Hexagonal Ti3Cu4Sn2 from first principles

Ti3Cu4Sn2 was built from Ti3Cu4Ge2 (P-62m) by replacing Ge by Sn.

The DFT code relaxed the cell in r2SCAN, with the DFT code's soft PAW datasets, plane waves to 500 eV, Gaussian smearing of 0.1 eV. A copy was also relaxed with the hybrid HSE06, PBEsol and the machine-learned potential MACE-MPA-0.

Computing times, on virtual CPUs of a shared AMD EPYC server
Method | k-points | One run
r2SCAN | 6×6×8 | 75 s on 1 CPU
PBEsol | 6×6×8 | 46 s on 1 CPU
r2SCAN+SOC | 6×6×8 | 1.9 min on 2 CPUs
HSE06 | 6×6×8 | 83 s on 8 CPUs
HSE12s | 6×6×8 | 90 s on 8 CPUs
MACE-MPA-0 | n/a | under 1 s on 1 CPU
One run is the wall time to compute the 9-atom cell from scratch, at fixed geometry with those k-points, plus any analysis of its bands, orbitals and charges, which differs between methods.

HSE06 tends to make a metal's bands too wide and its moments too large, so a GGA is often nearer to measurement. The density of states is a broadened average over interpolated bands, and can be 20% or more from the value at the Fermi level itself.

{"space_group": "P-62m (No. 189)", "abc_angstrom": [6.399, 6.399, 4.025], "angles": [90, 90, 120], "sites": [["Ti", "3f", 0, 0.3967, 0], ["Cu", "1a", 0, 0, 0], ["Cu", "3g", 0, 0.7741, 0.5], ["Sn", "2d", 0.3333, 0.6667, 0.5]]}

Property | Method and value
Formation energy (eV/atom) | r2SCAN gives −0.138, HSE06 gives −0.113, PBEsol gives −0.169, MACE-MPA-0 gives −0.119
Volume per atom (Å³) | r2SCAN gives 15.86, HSE06 gives 15.95, PBEsol gives 15.56, MACE-MPA-0 gives 16.28
Bulk modulus (GPa) | PBEsol gives 132, MACE-MPA-0 gives 115
Density of states at E_F (states/eV per atom) | r2SCAN gives 0.54, HSE06 gives 0.40, PBEsol gives 0.57
Shear modulus (GPa) | PBEsol gives 60, MACE-MPA-0 gives 44
Debye temperature from elasticity (K) | PBEsol gives 377, MACE-MPA-0 gives 325
Highest phonon at Γ (cm⁻¹) | PBEsol gives 271, MACE-MPA-0 gives 234

It has no band gap in r2SCAN, and the states at the Fermi level are mainly Ti d. It has none in HSE06 or HSE12s either.

At 0 K, r2SCAN finds no imaginary vibration in a supercell of 144 atoms.